Relaxed structures: CuAlTe2

The amount of Hf in CuAlTe2 was varied, by putting it in place of one Al atom in cells of 40 and 16 atoms. In each cell the atoms and the lattice relaxed.

Hf substituting for Al in CuAlTe2 (I-42d), 10% Hf, spin-polarized, relaxed in HSE06:
{"group": "I-4", "cell": {"a": 13.582, "c": 12.136}, "sites": [["Al", "2a", 0, 0, 0], ["Al", "8g", 0.1005, 0.801, 0.2493], ["Al", "8g", 0.1007, 0.2963, 0.4952], ["Cu", "2b", 0, 0, 0.5], ["Cu", "2c", 0, 0.5, 0.25], ["Cu", "8g", 0.0983, 0.7994, 0.7521], ["Cu", "8g", 0.1007, 0.2981, 0.0058], ["Hf", "2d", 0, 0.5, 0.75], ["Te", "8g", 0.0498, 0.6496, 0.1263], ["Te", "8g", 0.0499, 0.1525, 0.8773], ["Te", "8g", 0.0511, 0.1454, 0.3711], ["Te", "8g", 0.0528, 0.6568, 0.6156], ["Te", "8g", 0.2483, 0.7491, 0.8734]]}

Hf substituting for Al in CuAlTe2 (I-42d), 10% Hf, spin-polarized, relaxed in PBEsol:
{"group": "I-4", "cell": {"a": 13.4, "c": 12.061}, "sites": [["Al", "2a", 0, 0, 0], ["Al", "8g", 0.1, 0.8009, 0.2491], ["Al", "8g", 0.1006, 0.2966, 0.4956], ["Cu", "2b", 0, 0, 0.5], ["Cu", "2c", 0, 0.5, 0.25], ["Cu", "8g", 0.0981, 0.7988, 0.7522], ["Cu", "8g", 0.101, 0.2984, 0.0053], ["Hf", "2d", 0, 0.5, 0.75], ["Te", "8g", 0.0458, 0.6477, 0.126], ["Te", "8g", 0.0484, 0.156, 0.8773], ["Te", "8g", 0.0532, 0.1419, 0.3713], ["Te", "8g", 0.0559, 0.6571, 0.6174], ["Te", "8g", 0.2469, 0.7527, 0.8732]]}

Hf substituting for Al in CuAlTe2 (I-42d), 10% Hf, spin-polarized, relaxed in r2SCAN:
{"group": "I-4", "cell": {"a": 13.516, "c": 12.126}, "sites": [["Al", "2a", 0, 0, 0], ["Al", "8g", 0.1004, 0.8008, 0.2493], ["Al", "8g", 0.1006, 0.2966, 0.4956], ["Cu", "2b", 0, 0, 0.5], ["Cu", "2c", 0, 0.5, 0.25], ["Cu", "8g", 0.0982, 0.7993, 0.7518], ["Cu", "8g", 0.1008, 0.2984, 0.0053], ["Hf", "2d", 0, 0.5, 0.75], ["Te", "8g", 0.0478, 0.6486, 0.1262], ["Te", "8g", 0.0491, 0.1543, 0.8771], ["Te", "8g", 0.052, 0.1438, 0.3714], ["Te", "8g", 0.0544, 0.6572, 0.6163], ["Te", "8g", 0.2474, 0.7511, 0.8734]]}

Hf substituting for Al in CuAlTe2 (I-42d), 25% Hf, spin-polarized, relaxed in HSE06:
16
Lattice="-3.0524 3.033 6.1494 3.0524 -3.033 6.1494 6.1111 6.0722 0" pbc="T T T"
Hf 3.054 0.002 3.079
Cu 6.11 3.038 3.099
Te 4.566 4.503 4.575
Te 1.439 1.562 4.71
Cu 3.094 3.02 6.141
Cu 9.125 3.056 6.141
Al 6.034 6.033 6.156
Al 0.08 6.108 6.156
Te 1.644 4.604 7.627
Te 4.47 7.537 7.627
Te 1.525 -1.507 7.686
Te 4.583 1.51 7.686
Cu 3.054 0.002 9.206
Al 6.11 3.038 9.214
Te 4.6 4.605 10.724
Te 1.617 1.474 10.86

Hf substituting for Al in CuAlTe2 (I-42d), 25% Hf, spin-polarized, relaxed in PBEsol:
16
Lattice="-3.0039 3.0068 6.074 3.0039 -3.0068 6.074 6.0159 6.0218 0" pbc="T T T"
Cu 6.014 3.013 3.048
Hf 3.006 0.002 3.052
Te 4.496 4.418 4.521
Te 1.439 1.612 4.633
Cu 3.043 3.006 6.07
Cu 8.985 3.02 6.07
Al 5.96 5.987 6.072
Al 0.06 6.053 6.072
Te 1.565 -1.498 7.592
Te 4.447 1.502 7.592
Te 1.642 4.549 7.555
Te 4.378 7.491 7.555
Cu 3.006 0.002 9.096
Al 6.014 3.013 9.098
Te 4.528 4.614 10.595
Te 1.569 1.399 10.707

Hf substituting for Al in CuAlTe2 (I-42d), 25% Hf, spin-polarized, relaxed in r2SCAN:
16
Lattice="-3.0504 3.0094 6.133 3.0504 -3.0094 6.133 6.0998 6.0179 0" pbc="T T T"
Hf 3.05 0 3.069
Cu 6.1 3.009 3.085
Te 4.559 4.434 4.566
Te 1.439 1.565 4.685
Cu 3.093 2.975 6.119
Cu 9.107 3.042 6.119
Al 0.079 6.048 6.146
Al 6.021 5.988 6.146
Te 1.674 4.544 7.608
Te 4.426 7.493 7.608
Te 1.549 -1.488 7.669
Te 4.551 1.488 7.669
Cu 3.05 0 9.194
Al 6.1 3.009 9.194
Te 4.591 4.593 10.699
Te 1.61 1.444 10.818
